Relaxed structures: LiTaO3

In LiTaO3, one Li atom in 8 was replaced by Nb or Ru. All runs used one cell of 40 atoms, in which the atoms and the lattice relaxed.

Nb substituting for Li in LiTaO3 (R3c), 1 in 8, spin-polarized, relaxed in r2SCAN:
{"group": "R3", "cell": {"a": 10.299, "c": 13.935}, "sites": [["Li", "3a", 0, 0, 0.5052], ["Li", "9b", 0.165, 0.3334, 0.3333], ["Li", "9b", 0.1696, 0.8282, 0.8293], ["Nb", "3a", 0, 0, 0.9718], ["O", "9b", 0.0184, 0.667, 0.2105], ["O", "9b", 0.0227, 0.8502, 0.707], ["O", "9b", 0.025, 0.3552, 0.7123], ["O", "9b", 0.0264, 0.1722, 0.2136], ["O", "9b", 0.1488, 0.4751, 0.2131], ["O", "9b", 0.1493, 0.6704, 0.7158], ["O", "9b", 0.1612, 0.1436, 0.3797], ["O", "9b", 0.167, 0.0104, 0.8711], ["Ta", "3a", 0, 0, 0.2816], ["Ta", "3a", 0, 0, 0.7774], ["Ta", "9b", 0.165, 0.829, 0.6176], ["Ta", "9b", 0.1677, 0.3416, 0.119]]}

Nb substituting for Li in LiTaO3 (R3c), 1 in 8, spin-polarized, relaxed in PBEsol:
{"group": "R3", "cell": {"a": 10.275, "c": 13.934}, "sites": [["Li", "3a", 0, 0, 0.5066], ["Li", "9b", 0.0005, 0.4975, 0], ["Li", "9b", 0.1708, 0.8283, 0.8292], ["Nb", "3a", 0, 0, 0.9714], ["O", "9b", 0.0176, 0.6667, 0.2099], ["O", "9b", 0.0229, 0.8503, 0.7058], ["O", "9b", 0.0261, 0.3557, 0.7122], ["O", "9b", 0.0268, 0.1726, 0.2142], ["O", "9b", 0.1464, 0.4738, 0.2127], ["O", "9b", 0.1527, 0.6695, 0.716], ["O", "9b", 0.1612, 0.1439, 0.3799], ["O", "9b", 0.1638, 0.0084, 0.8707], ["Ta", "3a", 0, 0, 0.2827], ["Ta", "3a", 0, 0, 0.7757], ["Ta", "9b", 0.1667, 0.8276, 0.6181], ["Ta", "9b", 0.1681, 0.3417, 0.1202]]}

Nb substituting for Li in LiTaO3 (R3c), 1 in 8, spin-polarized, relaxed in r2SCAN+D3(BJ):
{"group": "R3", "cell": {"a": 10.253, "c": 13.897}, "sites": [["Li", "3a", 0, 0, 0.5047], ["Li", "9b", 0.165, 0.3334, 0.333], ["Li", "9b", 0.1696, 0.8279, 0.8285], ["Nb", "3a", 0, 0, 0.9719], ["O", "9b", 0.0175, 0.6674, 0.2107], ["O", "9b", 0.022, 0.8491, 0.7072], ["O", "9b", 0.024, 0.3542, 0.7123], ["O", "9b", 0.0254, 0.1725, 0.2137], ["O", "9b", 0.1502, 0.4763, 0.2134], ["O", "9b", 0.1503, 0.6708, 0.7164], ["O", "9b", 0.1607, 0.1447, 0.3799], ["O", "9b", 0.167, 0.0094, 0.8709], ["Ta", "3a", 0, 0, 0.2816], ["Ta", "3a", 0, 0, 0.7773], ["Ta", "9b", 0.1653, 0.829, 0.6176], ["Ta", "9b", 0.1679, 0.3419, 0.1192]]}

Ru substituting for Li in LiTaO3 (R3c), 1 in 8, spin-polarized, relaxed in r2SCAN:
{"group": "R3", "cell": {"a": 10.233, "c": 13.969}, "sites": [["Li", "3a", 0, 0, 0.5028], ["Li", "9b", 0.0025, 0.4974, 0.9993], ["Li", "9b", 0.1716, 0.3432, 0.8304], ["O", "9b", 0.0173, 0.6673, 0.2109], ["O", "9b", 0.021, 0.8492, 0.7055], ["O", "9b", 0.0255, 0.1728, 0.2157], ["O", "9b", 0.0274, 0.3556, 0.7128], ["O", "9b", 0.1432, 0.4746, 0.2125], ["O", "9b", 0.153, 0.6676, 0.7143], ["O", "9b", 0.1601, 0.0066, 0.8714], ["O", "9b", 0.1609, 0.1442, 0.3812], ["Ru", "3a", 0, 0, 0.968], ["Ta", "3a", 0, 0, 0.2833], ["Ta", "3a", 0, 0, 0.7718], ["Ta", "9b", 0.1695, 0.3398, 0.1205], ["Ta", "9b", 0.1707, 0.8285, 0.6179]]}

Ru substituting for Li in LiTaO3 (R3c), 1 in 8, spin-polarized, relaxed in PBEsol:
{"group": "R3", "cell": {"a": 10.201, "c": 13.983}, "sites": [["Li", "3a", 0, 0, 0.5052], ["Li", "9b", 0.0024, 0.4963, 0.9995], ["Li", "9b", 0.1722, 0.3445, 0.8298], ["O", "9b", 0.001, 0.8233, 0.0478], ["O", "9b", 0.0163, 0.6668, 0.2104], ["O", "9b", 0.0215, 0.8485, 0.7039], ["O", "9b", 0.0257, 0.1731, 0.2165], ["O", "9b", 0.0286, 0.3563, 0.7129], ["O", "9b", 0.1406, 0.4735, 0.2125], ["O", "9b", 0.1571, 0.0037, 0.8701], ["O", "9b", 0.1609, 0.1446, 0.3818], ["Ru", "3a", 0, 0, 0.9666], ["Ta", "3a", 0, 0, 0.2848], ["Ta", "3a", 0, 0, 0.7691], ["Ta", "9b", 0.1694, 0.3406, 0.1222], ["Ta", "9b", 0.173, 0.8254, 0.6184]]}

Ru substituting for Li in LiTaO3 (R3c), 1 in 8, spin-polarized, relaxed in r2SCAN+D3(BJ):
{"group": "R3", "cell": {"a": 10.187, "c": 13.938}, "sites": [["Li", "3a", 0, 0, 0.5025], ["Li", "9b", 0.0025, 0.4973, 0.9989], ["Li", "9b", 0.1716, 0.8282, 0.8296], ["O", "9b", 0.0164, 0.6675, 0.211], ["O", "9b", 0.02, 0.8478, 0.7056], ["O", "9b", 0.0246, 0.1731, 0.2158], ["O", "9b", 0.0265, 0.3547, 0.7128], ["O", "9b", 0.1444, 0.4759, 0.2128], ["O", "9b", 0.1539, 0.6679, 0.7148], ["O", "9b", 0.1599, 0.0054, 0.8712], ["O", "9b", 0.1605, 0.1453, 0.3814], ["Ru", "3a", 0, 0, 0.968], ["Ta", "3a", 0, 0, 0.2834], ["Ta", "3a", 0, 0, 0.7715], ["Ta", "9b", 0.1698, 0.3402, 0.1208], ["Ta", "9b", 0.171, 0.8282, 0.618]]}
